Trigonal KTlSr2Br6 from first principles

This crystal was modelled from KTlPb2Br6 (R3) by replacing Pb by Sr.

Method
Structure relaxed by HSE06 in our DFT code. Relaxed separately: r2SCAN (our DFT code), the machine-learned potential PET-MAD-S 1.6 and r2SCAN+rVV10 (our DFT code).

Computing times, on virtual CPUs of a shared AMD EPYC server
Method | k-points | One run
HSE06 (our DFT code) | 4×4×4 | 1.7 min on 4 CPUs
r2SCAN (our DFT code) | 4×4×4 | 55 s on 1 CPU
r2SCAN+rVV10 (our DFT code) | 4×4×4 | 37 s on 1 CPU
B3PW91 (VASP) | 2×2×2 | not given
PET-MAD-S 1.6 | n/a | under 1 s on 1 CPU
One run is the wall time to compute the 10-atom cell from scratch, at fixed geometry with those k-points, plus any analysis of its bands, orbitals and charges, which differs between methods. Semilocal runs correct the energies, forces and stresses of B3PW91 (VASP) for a coarse k-mesh, and a single run's time leaves them out.

Spin-orbit coupling is left out of the properties listed below, though the crystal holds Tl. The formation energy's elemental references include the Br2 molecule.

Structure
Trigonal, R3 (No. 146, hexagonal axes), with a = 8.118 Å, c = 20.848 Å
K 3a (0, 0, 0.9993)
Br 9b (0.3513, 0.2816, 0.2154), 9b (0.0189, 0.3968, 0.0492)
Tl 3a (0, 0, 0.4991)
Sr 3a (0, 0, 0.2892), 3a (0, 0, 0.7888)

K has 6 Br at 3.31 to 3.41 Å; Sr has 6 Br at 3.03 to 3.08 Å; Tl has 6 Br at 3.36 to 3.41 Å.

Stability
At 0 K, HSE06 finds no imaginary vibration at the zone centre.

Properties
Property | HSE06 | r2SCAN | PET-MAD-S 1.6 | r2SCAN+rVV10
Band gap (eV) | 5.15 | 4.62 | n/a | 4.47
Formation energy (eV/atom) | −2.005 | −2.140 | −2.156 | −2.188
Volume per atom (Å³) | 39.67 | 39.01 | 39.18 | 37.86
Bulk modulus (GPa) | n/a | n/a | 19 | n/a
Harmonic-mean electron mass (m_e) | n/a | 0.912 | n/a | 0.893
Harmonic-mean hole mass (m_e) | n/a | n/a | n/a | 7.48

In HSE06 the gap is direct. SCAN+rVV10 in the program VASP has no result, as its relaxation didn't settle in 14 steps.